Relaxed structures: Si8C7Ge

One point defect at a time was put into Si8C7Ge: C vacancy (site 2 of 2); Ge-on-Si antisite (3-fold site). The perfect cell has 64 atoms. Its lattice was held, and the atoms relaxed.

Si8C7Ge (F-43m), relaxed in SG4 (VASP):
{"group": "F-43m", "cell": {"a": 8.992}, "sites": [["C", "4d", 0.25, 0.25, 0.75], ["C", "24f", 0, 0, 0.2499], ["Ge", "4c", 0.25, 0.25, 0.25], ["Si", "16e", 0.1125, 0.1125, 0.3875], ["Si", "16e", 0.1254, 0.1254, 0.8746]]}

A neutral C vacancy (site 2 of 2) in Si8C7Ge (F-43m), 64-atom cell, spin-polarized, relaxed in r2SCAN (our DFT code):
{"group": "P-43m", "cell": {"a": 9.032}, "sites": [["C", "3d", 0, 0, 0.5], ["C", "12i", 0.0004, 0.2498, 0.2498], ["C", "12i", 0.2485, 0.2485, 0.4989], ["Ge", "1a", 0, 0, 0], ["Ge", "3c", 0, 0.5, 0.5], ["Si", "4e", 0.137, 0.137, 0.137], ["Si", "4e", 0.3674, 0.3674, 0.6326], ["Si", "12i", 0.1241, 0.1241, 0.6255], ["Si", "12i", 0.1363, 0.3629, 0.3629]]}

A neutral C vacancy (site 2 of 2) in Si8C7Ge (F-43m), 64-atom cell, spin-polarized, relaxed in PBEsol (our DFT code):
{"group": "P-43m", "cell": {"a": 9.018}, "sites": [["C", "3d", 0, 0, 0.5], ["C", "12i", 0.0001, 0.2498, 0.7502], ["C", "12i", 0.2487, 0.2487, 0.4993], ["Ge", "1a", 0, 0, 0], ["Ge", "3c", 0, 0.5, 0.5], ["Si", "4e", 0.1374, 0.1374, 0.1374], ["Si", "4e", 0.367, 0.367, 0.633], ["Si", "12i", 0.1242, 0.1242, 0.6257], ["Si", "12i", 0.1367, 0.3625, 0.3625]]}

A neutral Ge-on-Si antisite (3-fold site) in Si8C7Ge (F-43m), 64-atom cell, relaxed in r2SCAN (our DFT code):
{"group": "R3m", "cell": {"a": 12.773, "c": 15.644}, "sites": [["C", "3a", 0, 0, 0.2501], ["C", "9b", 0, 0.5, 0.25], ["C", "9b", 0.083, 0.1661, 0.4173], ["C", "9b", 0.0836, 0.1672, 0.9164], ["C", "9b", 0.1669, 0.0834, 0.0834], ["C", "9b", 0.1727, 0.0864, 0.5823], ["C", "18c", 0.0004, 0.2505, 0.75], ["C", "18c", 0.0842, 0.4167, 0.9165], ["Ge", "3a", 0, 0, 0.6145], ["Ge", "3a", 0, 0, 0.7542], ["Ge", "9b", 0.0005, 0.5002, 0.7497], ["Si", "3a", 0, 0, 0.1253], ["Si", "9b", 0.0001, 0.5, 0.1255], ["Si", "9b", 0.0829, 0.1658, 0.2918], ["Si", "9b", 0.092, 0.184, 0.7954], ["Si", "9b", 0.1517, 0.0759, 0.4622], ["Si", "9b", 0.1667, 0.3333, 0.9461], ["Si", "9b", 0.1672, 0.0836, 0.9581], ["Si", "18c", 0.0002, 0.2513, 0.6248], ["Si", "18c", 0.0915, 0.4091, 0.7955]]}

A neutral Ge-on-Si antisite (3-fold site) in Si8C7Ge (F-43m), 64-atom cell, relaxed in PBEsol (our DFT code):
{"group": "R3m", "cell": {"a": 12.754, "c": 15.62}, "sites": [["C", "3a", 0, 0, 0.25], ["C", "9b", 0, 0.5, 0.25], ["C", "9b", 0.0832, 0.1663, 0.4172], ["C", "9b", 0.0835, 0.167, 0.9165], ["C", "9b", 0.1666, 0.0833, 0.0832], ["C", "9b", 0.173, 0.0865, 0.5824], ["C", "18c", 0.0001, 0.2504, 0.7498], ["C", "18c", 0.0842, 0.4169, 0.9167], ["Ge", "3a", 0, 0, 0.6143], ["Ge", "3a", 0, 0, 0.7545], ["Ge", "9b", 0.0005, 0.5002, 0.7498], ["Si", "3a", 0, 0, 0.1252], ["Si", "9b", 0, 0.5, 0.6125], ["Si", "9b", 0.0001, 0.5, 0.1254], ["Si", "9b", 0.0829, 0.1658, 0.2918], ["Si", "9b", 0.0923, 0.1846, 0.7955], ["Si", "9b", 0.1512, 0.0756, 0.4623], ["Si", "9b", 0.1672, 0.0836, 0.9581], ["Si", "18c", 0.0001, 0.2514, 0.6248], ["Si", "18c", 0.0918, 0.4088, 0.7957]]}

A neutral Ge-on-Si antisite (3-fold site) in Si8C7Ge (F-43m), 64-atom cell, relaxed in SG4 (VASP):
{"group": "R3m", "cell": {"a": 12.717, "c": 15.575}, "sites": [["C", "3a", 0, 0, 0.2499], ["C", "9b", 0, 0.5, 0.2499], ["C", "9b", 0.0832, 0.1664, 0.417], ["C", "9b", 0.0835, 0.1669, 0.9166], ["C", "9b", 0.1665, 0.0832, 0.083], ["C", "9b", 0.1729, 0.0865, 0.5826], ["C", "18c", 0, 0.2504, 0.7497], ["C", "18c", 0.0842, 0.4169, 0.9168], ["Ge", "3a", 0, 0, 0.6144], ["Ge", "3a", 0, 0, 0.7551], ["Ge", "9b", 0.0005, 0.5002, 0.7501], ["Si", "3a", 0, 0, 0.1251], ["Si", "9b", 0, 0.5, 0.6125], ["Si", "9b", 0.0001, 0.5, 0.1253], ["Si", "9b", 0.0829, 0.1658, 0.2917], ["Si", "9b", 0.0925, 0.185, 0.7956], ["Si", "9b", 0.1509, 0.0755, 0.4624], ["Si", "9b", 0.1672, 0.0836, 0.958], ["Si", "18c", 0.0002, 0.2514, 0.6247], ["Si", "18c", 0.092, 0.4087, 0.7957]]}
